Relaxed structures: Ag2SnBiTe4

The Ag and Bi atoms of Ag2SnBiTe4 were arranged in different patterns on the sites that they share. All patterns used one cell of 16 atoms with 6 of these sites, and the atoms and the lattice relaxed.

Ag2SnBiTe4 (P2/m), relaxed in r2SCAN (VASP):
{"group": "P2/m", "cell": {"a": 7.442, "b": 4.34, "c": 7.546, "beta": 109.74}, "sites": [["Ag", "1a", 0, 0, 0], ["Ag", "1f", 0, 0.5, 0.5], ["Bi", "1e", 0.5, 0.5, 0], ["Sn", "1g", 0.5, 0, 0.5], ["Te", "2m", 0.2344, 0, 0.7412], ["Te", "2n", 0.2354, 0.5, 0.2482]]}

Ag2SnBiTe4 (P2/m), relaxed in PBEsol (VASP):
{"group": "P2/m", "cell": {"a": 7.29, "b": 4.286, "c": 7.453, "beta": 109.84}, "sites": [["Ag", "1a", 0, 0, 0], ["Ag", "1f", 0, 0.5, 0.5], ["Bi", "1e", 0.5, 0.5, 0], ["Sn", "1g", 0.5, 0, 0.5], ["Te", "2m", 0.2277, 0, 0.7394], ["Te", "2n", 0.2288, 0.5, 0.2462]]}

Ag2SnBiTe4 (Cmmm), relaxed in r2SCAN (VASP):
{"group": "Cmmm", "cell": {"a": 8.693, "b": 12.303, "c": 4.347}, "sites": [["Ag", "4f", 0.25, 0.25, 0.5], ["Bi", "2a", 0, 0, 0], ["Sn", "2b", 0, 0.5, 0], ["Te", "4h", 0.2463, 0.5, 0.5], ["Te", "4i", 0, 0.2519, 0]]}

Ag2SnBiTe4 (Cmmm), relaxed in PBEsol (VASP):
{"group": "Cmmm", "cell": {"a": 8.582, "b": 12.107, "c": 4.285}, "sites": [["Ag", "4f", 0.25, 0.25, 0.5], ["Bi", "2a", 0, 0, 0], ["Sn", "2b", 0, 0.5, 0], ["Te", "4h", 0.2455, 0.5, 0.5], ["Te", "4i", 0, 0.2524, 0]]}

Ag2SnBiTe4 (Imma), Imma order with 62% unlike pairs, unstable to distortion according to a learned potential, relaxed in PBEsol (VASP):
{"group": "Imma", "cell": {"a": 8.589, "b": 12.136, "c": 8.503}, "sites": [["Ag", "4a", 0, 0, 0], ["Ag", "4d", 0.25, 0.25, 0.75], ["Bi", "4b", 0, 0, 0.5], ["Sn", "4c", 0.25, 0.25, 0.25], ["Te", "4e", 0, 0.25, 0.5146], ["Te", "4e", 0, 0.25, 0.986], ["Te", "8g", 0.25, 0.0054, 0.75]]}

Ag2SnBiTe4 (Imma), Imma order with 46% unlike pairs, relaxed in r2SCAN (VASP):
{"group": "Imma", "cell": {"a": 8.643, "b": 8.663, "c": 12.261}, "sites": [["Ag", "4b", 0, 0, 0.5], ["Ag", "4d", 0.25, 0.25, 0.75], ["Bi", "4a", 0, 0, 0], ["Sn", "4c", 0.25, 0.25, 0.25], ["Te", "8h", 0, 0.0077, 0.7438], ["Te", "8i", 0.2381, 0.25, 0.5031]]}

Ag2SnBiTe4 (Imma), Imma order with 46% unlike pairs, relaxed in PBEsol (VASP):
{"group": "Imma", "cell": {"a": 8.521, "b": 8.522, "c": 12.066}, "sites": [["Ag", "4a", 0, 0, 0], ["Ag", "4d", 0.25, 0.25, 0.75], ["Bi", "4b", 0, 0, 0.5], ["Sn", "4c", 0.25, 0.25, 0.25], ["Te", "8h", 0, 0.0118, 0.7584], ["Te", "8i", 0.2338, 0.25, 0.9946]]}
